Relaxed structures: Mg2SnGeO6

In Mg2SnGeO6, one Ge atom in 4 was replaced by Al or Sb. All runs used one cell of 40 atoms, in which the atoms and the lattice relaxed.

Al substituting for Ge in Mg2SnGeO6 (R3), 1 in 4, spin-polarized, relaxed in PBE (VASP):
{"group": "R3", "cell": {"a": 10.348, "c": 14.022}, "sites": [["Al", "3a", 0, 0, 0.1515], ["Ge", "9b", 0.001, 0.5003, 0.1514], ["Mg", "3a", 0, 0, 0.3565], ["Mg", "3a", 0, 0, 0.6418], ["Mg", "9b", 0.0006, 0.4997, 0.6435], ["Mg", "9b", 0.1665, 0.3348, 0.6924], ["O", "9b", 0.0172, 0.6681, 0.086], ["O", "9b", 0.0192, 0.1693, 0.0855], ["O", "9b", 0.022, 0.8347, 0.5789], ["O", "9b", 0.0225, 0.3349, 0.5789], ["O", "9b", 0.1481, 0.1424, 0.2456], ["O", "9b", 0.1513, 0.4826, 0.0858], ["O", "9b", 0.1647, 0.0162, 0.7527], ["O", "9b", 0.1647, 0.6874, 0.5796], ["Sn", "3a", 0, 0, 0.8524], ["Sn", "9b", 0.0034, 0.5024, 0.8521]]}

Sb substituting for Ge in Mg2SnGeO6 (R3), 1 in 4, relaxed in PBE (VASP):
{"group": "R3", "cell": {"a": 10.477, "c": 14.121}, "sites": [["Ge", "9b", 0.1674, 0.3348, 0.4846], ["Mg", "3a", 0, 0, 0.3613], ["Mg", "3a", 0, 0, 0.6436], ["Mg", "9b", 0.0003, 0.4992, 0.6411], ["Mg", "9b", 0.0058, 0.5025, 0.3568], ["O", "9b", 0.0014, 0.181, 0.4204], ["O", "9b", 0.0037, 0.8512, 0.2487], ["O", "9b", 0.0173, 0.6687, 0.0883], ["O", "9b", 0.0212, 0.1876, 0.0816], ["O", "9b", 0.0229, 0.335, 0.5778], ["O", "9b", 0.0252, 0.8383, 0.5806], ["O", "9b", 0.1638, 0.0178, 0.7529], ["O", "9b", 0.1657, 0.6881, 0.5801], ["Sb", "3a", 0, 0, 0.1463], ["Sn", "3a", 0, 0, 0.8529], ["Sn", "9b", 0.1709, 0.3422, 0.1859]]}
